Orthorhombic In2Ga3AlP6 from first principles

This crystal was modelled from In2Ga3AlAs6 (Pmm2; itself made from InGaAs2 by substitution) by replacing As by P.

Method
We optimised the atoms and lattice with plane-wave r2SCAN in our DFT code, keeping the symmetry. We then ran the hybrid HSE06 (VASP) on the result.

Computing times, on virtual CPUs of a shared AMD EPYC server
Method | k-points | One run
r2SCAN (our DFT code) | 7×2×5 | 97 s on 1 CPU
LMBJ (VASP) | 7×2×5 | not given
HISS (our DFT code) | 4×1×3 | 68 s on 1 CPU
HSE06 (VASP) | 4×1×3 | not given
One run is the wall time to compute the 12-atom cell from scratch, at fixed geometry with those k-points, plus any analysis of its bands, orbitals and charges, which differs between methods.

The formation energy's elemental references include orthorhombic P. For the thermal conductivity, force constants were fitted to randomly displaced supercells, with k-meshes of their own, for the phonons' Boltzmann equation with three-phonon, four-phonon and isotope scattering. The crystal is perfect, ordered and at its 0 K volume, and conduction and scattering by electrons are left out. With r2SCAN or PBEsol, half of about 90 measured crystals came within a fifth and nine in ten within a factor of 2, not counting the softest and most anharmonic, for which no value is given. A random alloy can conduct several times less than an ordered one, and tens of times less if its masses differ widely. A learned potential lacks long-range dipole forces, and is typically 10 to 25% from DFT.

Structure
The crystal is orthorhombic (Pmm2). Its primitive cell in extended XYZ format, in Å:
12
Lattice="3.9555 0 0 0 11.886 0 0 0 5.6235" pbc="T T T"
Al 0 0 2.795
Ga 1.978 1.905 5.616
Ga 1.978 5.943 0.014
Ga 1.978 9.981 5.616
P 0 1.851 1.331
P 1.978 0 4.156
P 0 5.943 1.32
P 1.978 3.932 4.373
P 0 10.035 1.331
P 1.978 7.954 4.373
In 0 3.907 2.815
In 0 7.979 2.815

Properties
Band gap (eV): r2SCAN gives 1.58, HSE06 gives 2.06
Formation energy (eV/atom): r2SCAN gives −0.489
Volume per atom (Å³): r2SCAN gives 22.03
Mean lattice thermal conductivity at 300 K (W/(m K)): r2SCAN gives 31.8

In r2SCAN the valence edge is mainly P p; the conduction edge is mainly Ga s and P s. PBEsol in our DFT code disagrees on the formation energy, giving −0.350 eV/atom.

Stability
At 0 K, r2SCAN finds no imaginary vibration at the zone centre.